Relaxed structures: TiO2

The crystal structure of TiO2 was changed from Pbcn to rutile, anatase or fluorite. The composition was held, and the atoms and the lattice relaxed within each structure's symmetry.

TiO2 (Pbcn), relaxed in MS1 (VASP):
{"group": "Pbcn", "cell": {"a": 4.556, "b": 5.522, "c": 4.956}, "sites": [["O", "8d", 0.2274, 0.119, 0.0822], ["Ti", "4c", 0, 0.1631, 0.75]]}

TiO2 (Pbcn), relaxed in vdW-DF-C09 (SIESTA):
{"group": "Pbcn", "cell": {"a": 4.538, "b": 5.506, "c": 4.894}, "sites": [["O", "8d", 0.2298, 0.116, 0.0802], ["Ti", "4c", 0, 0.1754, 0.75]]}

TiO2 (P42/mnm), relaxed in MS1 (VASP):
{"group": "P4_2/mnm", "cell": {"a": 4.621, "c": 2.975}, "sites": [["O", "4f", 0.1953, 0.8047, 0.5], ["Ti", "2a", 0, 0, 0]]}

TiO2 (P42/mnm), relaxed in vdW-DF-C09 (SIESTA):
{"group": "P4_2/mnm", "cell": {"a": 4.591, "c": 2.955}, "sites": [["O", "4f", 0.1958, 0.8042, 0.5], ["Ti", "2a", 0, 0, 0]]}

TiO2 (I41/amd), relaxed in MS1 (VASP):
{"group": "I4_1/amd", "origin": 2, "cell": {"a": 3.808, "c": 9.603}, "sites": [["O", "8e", 0, 0.25, 0.1676], ["Ti", "4b", 0, 0.25, 0.375]]}

TiO2 (I41/amd), relaxed in vdW-DF-C09 (SIESTA):
{"group": "I4_1/amd", "origin": 2, "cell": {"a": 3.79, "c": 9.487}, "sites": [["O", "8e", 0, 0.25, 0.1658], ["Ti", "4b", 0, 0.25, 0.375]]}

TiO2 (Fm-3m), unstable to distortion according to a learned potential, relaxed in MS1 (VASP):
{"group": "Fm-3m", "cell": {"a": 4.821}, "sites": [["O", "8c", 0.25, 0.25, 0.25], ["Ti", "4a", 0, 0, 0]]}

TiO2 (Fm-3m), unstable to distortion according to a learned potential, relaxed in HSE06 (VASP):
{"group": "Fm-3m", "cell": {"a": 4.775}, "sites": [["O", "8c", 0.25, 0.25, 0.25], ["Ti", "4a", 0, 0, 0]]}

TiO2 (Fm-3m), unstable to distortion according to a learned potential, relaxed in vdW-DF-C09 (SIESTA):
{"group": "Fm-3m", "cell": {"a": 4.793}, "sites": [["O", "8c", 0.25, 0.25, 0.25], ["Ti", "4a", 0, 0, 0]]}
